In2Al3As4Sb (I-4m2)

The starting structure is that of AlAs (F-43m), with 1/5 of the As replaced by Sb and 2/5 of the Al replaced by In in one ordered arrangement.

Method
The geometry is from HSE06 (VASP, 450 eV cutoff) under symmetry constraints. Values from r2SCAN (VASP) and the machine-learned potential PET-MAD-S 1.6 follow a separate relaxation.

Computing times, on virtual CPUs of a shared Intel Xeon server
Method | k-points | One run
HSE06 (VASP) | 4×4×4 | 10 min on 16 CPUs
r2SCAN (VASP) | 6×6×6 | 4.6 min on 1 CPU
SCAN (VASP) | 6×6×6 | 15 min on 1 CPU
mTASK (VASP) | 6×6×6 | 23 min on 1 CPU
B1WC (VASP) | 3×3×3 | 2.9 min on 4 CPUs
PET-MAD-S 1.6 | n/a | under 1 s on 1 CPU
One run is the wall time to compute the 10-atom cell from scratch, at fixed geometry with those k-points, plus any analysis of its bands, orbitals and charges, which differs between methods. Semilocal runs correct the energies, forces and stresses of HSE06 (VASP) for a coarse k-mesh, and a single run's time leaves them out.

Spin-orbit coupling is left out of the properties listed below, though the crystal holds Sb. The HSE06 k-mesh is coarse, which can put its gap about 0.05 eV off.

Properties
Property | HSE06 | r2SCAN | PET-MAD-S 1.6
Band gap (eV) | 1.39 | 1.10 | n/a
Formation energy (eV/atom) | −0.441 | −0.439 | −0.428
Volume per atom (Å³) | 26.21 | 26.27 | 26.32
Bulk modulus (GPa) | n/a | n/a | 60
Harmonic-mean electron mass (m_e) | n/a | 0.104 | n/a
Harmonic-mean hole mass (m_e) | n/a | 0.18 | n/a

In HSE06 the gap is direct; the valence edge is mainly As p and Sb p; the conduction edge is mainly As s and Al s. mTASK in the program VASP disagrees on the band gap, giving 2.07 eV. PBEsol in the program VASP disagrees on the formation energy, giving −0.255 eV/atom. The tight-binding model GFN1-xTB has no result, as it failed a test of convergence.

Stability
At 0 K, PET-MAD-S 1.6 finds no imaginary vibration in a supercell of 40 atoms.

Structure
The crystal is tetragonal, I-4m2 (No. 119), with a = 4.198 Å, c = 29.750 Å. Its sites are Al 4e (0, 0, 0.1965), 2a (0, 0, 0); As 4f (1/2, 0, 0.1513), 4f (0, 1/2, 0.0449); In 4e (0, 0, 0.4020); Sb 2c (0, 1/2, 1/4). In has 4 As at 2.63 Å.